Computed properties of Ti8Mo2CoNi (I4/mmm)

Ti8Mo2CoNi was derived from Ti4MoNi (P4/mmm) by replacing 50% of the Ni by Pt in an ordered pattern, then replacing Pt by Co.

Method
Structure relaxed by r2SCAN in our DFT code. Also run on that structure: the hybrid HSE06 (our DFT code). Relaxed separately: PBEsol (our DFT code) and the machine-learned potential PET-OMat-S.

Computing times, on virtual CPUs of a shared AMD EPYC server
Method | k-points | One run
r2SCAN (our DFT code) | 7×7×7 | 1.8 min on 1 CPU
r2SCAN (GPAW) | 7×7×7 | not given
PBEsol (our DFT code) | 7×7×7 | 63 s on 1 CPU
r2SCAN+rVV10 (our DFT code) | 7×7×7 | 1.7 min on 1 CPU
HSE06 (our DFT code) | 7×7×7 | 4.8 min on 12 CPUs
PET-OMat-S | n/a | under 1 s on 1 CPU
One run is the wall time to compute the 12-atom cell from scratch, at fixed geometry with those k-points, plus any analysis of its bands, orbitals and charges, which differs between methods.

The properties listed below are for a state with no moment on Co or Ni. HSE06 tends to make a metal's bands too wide and its moments too large, so a GGA is often nearer to measurement. The density of states is a broadened average over interpolated bands, and can be 20% or more from the value at the Fermi level itself.

Properties
Property | Method and value
Formation energy (eV/atom) | r2SCAN gives −0.108, PBEsol gives −0.156, PET-OMat-S gives −0.148
Volume per atom (Å³) | r2SCAN gives 15.26, PBEsol gives 14.84, PET-OMat-S gives 15.40
Density of states within 0.4 eV of E_F (states/eV per atom) | r2SCAN gives 1.35, HSE06 gives 1.07, PBEsol gives 1.37

It has no band gap in r2SCAN, and the states at the Fermi level are mainly Ti d. It has none in HSE06 either.

Stability
At 0 K, PBEsol finds a vibration that is very soft or unstable.

Structure
The crystal is tetragonal (I4/mmm). Its primitive cell in extended XYZ format, in Å:
12
Lattice="0 0 -4.3923 0 -4.3923 0 -9.4917 2.1961 2.1961" pbc="T T T"
Ti -3.318 0 0
Ti -3.318 -2.196 -2.196
Ti -6.173 0 0
Ti -6.173 -2.196 -2.196
Ti -1.53 -2.196 0
Ti -1.526 0 -2.196
Ti -7.962 -2.196 0
Ti -7.966 0 -2.196
Co -4.746 -2.196 0
Ni -4.746 0 -2.196
Mo 0 0 0
Mo 0 -2.196 -2.196